Relaxed structures: Nb3CN2

One point defect at a time was put into Nb3CN2: C vacancy; C-on-N antisite; Nb vacancy. The perfect cell has 24 atoms. Its lattice was held, and the atoms relaxed.

A neutral C vacancy in Nb3CN2 (R32), 24-atom cell, relaxed in LDA (VASP):
{"group": "R32", "cell": {"a": 10.219, "c": 8.497}, "sites": [["C", "9d", 0, 0.4978, 0], ["N", "6c", 0, 0, 0.3316], ["N", "18f", 0.0022, 0.5001, 0.6668], ["Nb", "9e", 0, 0.166, 0.5], ["Nb", "9e", 0, 0.6655, 0.5], ["Nb", "18f", 0, 0.1674, 0.1688]]}

A neutral C-on-N antisite in Nb3CN2 (R32), 24-atom cell, relaxed in LDA (VASP):
{"group": "R3", "cell": {"a": 10.219, "c": 8.497}, "sites": [["C", "3a", 0, 0, 0.3324], ["C", "3a", 0, 0, 0.9994], ["C", "9b", 0.1669, 0.8329, 0.3338], ["N", "3a", 0, 0, 0.6683], ["N", "9b", 0.0001, 0.5011, 0.3327], ["N", "9b", 0.0006, 0.5005, 0.6667], ["Nb", "9b", 0.0004, 0.6668, 0.8333], ["Nb", "9b", 0.0004, 0.1665, 0.8334], ["Nb", "9b", 0.0005, 0.1665, 0.4996], ["Nb", "9b", 0.1665, 0.4991, 0.8336]]}

A neutral Nb vacancy in Nb3CN2 (R32), 24-atom cell, relaxed in LDA (VASP):
23
Lattice="0 5.9002 2.8324 -5.1097 -2.9501 2.8324 5.1097 -2.9501 2.8324" pbc="T T T"
Nb 0.857 -1.464 1.423
Nb -1.699 -0.01 1.516
C -0.002 -2.95 2.832
C 5.078 -2.95 2.832
N -2.607 -1.582 2.76
N 2.571 -1.487 2.843
N 0.108 0.014 2.763
N 0.005 2.938 2.84
C 2.492 1.387 2.883
Nb -1.746 -2.912 4.246
Nb -4.206 -1.477 4.238
Nb 3.42 0 4.249
Nb 0.827 1.425 4.237
Nb 0.827 -1.425 4.26
Nb -4.206 1.477 4.259
Nb -1.746 2.912 4.251
C 2.492 -1.387 5.614
N 0.005 -2.938 5.657
N 0.108 -0.014 5.734
N 2.571 1.487 5.654
N -2.607 1.582 5.737
Nb -1.699 0.01 6.981
Nb 0.857 1.464 7.074
